Relaxed structures: TiSi

Biaxial strain was applied to TiSi in the (001) plane. Positive strain is tensile. The atoms and the rest of the lattice relaxed, so that the only stress is the imposed one.

TiSi (Pnma), +1.2% biaxial strain in the (001) plane, relaxed in r2SCAN (VASP):
{"group": "Pnma", "cell": {"a": 6.588, "b": 3.677, "c": 4.963}, "sites": [["Si", "4c", 0.043, 0.25, 0.6454], ["Ti", "4c", 0.1782, 0.25, 0.1298]]}

TiSi (Pnma), +1.2% biaxial strain in the (001) plane, relaxed in PBEsol (VASP):
{"group": "Pnma", "cell": {"a": 6.532, "b": 3.665, "c": 4.935}, "sites": [["Si", "4c", 0.0431, 0.25, 0.6474], ["Ti", "4c", 0.1785, 0.25, 0.1309]]}

TiSi (Pnma), +2.4% biaxial strain in the (001) plane, relaxed in r2SCAN (VASP):
{"group": "Pnma", "cell": {"a": 6.666, "b": 3.72, "c": 4.933}, "sites": [["Si", "4c", 0.042, 0.25, 0.6463], ["Ti", "4c", 0.1806, 0.25, 0.1312]]}

TiSi (Pnma), +2.4% biaxial strain in the (001) plane, relaxed in PBEsol (VASP):
{"group": "Pnma", "cell": {"a": 6.609, "b": 3.708, "c": 4.906}, "sites": [["Si", "4c", 0.042, 0.25, 0.6483], ["Ti", "4c", 0.1809, 0.25, 0.1324]]}

TiSi (Pnma), +3.6% biaxial strain in the (001) plane, relaxed in r2SCAN (VASP):
{"group": "Pnma", "cell": {"a": 6.744, "b": 3.764, "c": 4.902}, "sites": [["Si", "4c", 0.0409, 0.25, 0.6473], ["Ti", "4c", 0.1833, 0.25, 0.1324]]}

TiSi (Pnma), +3.6% biaxial strain in the (001) plane, relaxed in PBEsol (VASP):
{"group": "Pnma", "cell": {"a": 6.687, "b": 3.752, "c": 4.875}, "sites": [["Si", "4c", 0.0408, 0.25, 0.6494], ["Ti", "4c", 0.1836, 0.25, 0.1338]]}

TiSi (Pnma), +3.6% biaxial strain in the (001) plane, other dimensions held, relaxed in r2SCAN (VASP):
{"group": "Pnma", "cell": {"a": 6.744, "b": 3.764, "c": 4.992}, "sites": [["Si", "4c", 0.0423, 0.25, 0.6459], ["Ti", "4c", 0.1805, 0.25, 0.1309]]}

TiSi (Pnma), +3.6% biaxial strain in the (001) plane, other dimensions held, relaxed in PBEsol (VASP):
{"group": "Pnma", "cell": {"a": 6.687, "b": 3.752, "c": 4.964}, "sites": [["Si", "4c", 0.0422, 0.25, 0.6479], ["Ti", "4c", 0.1808, 0.25, 0.1321]]}
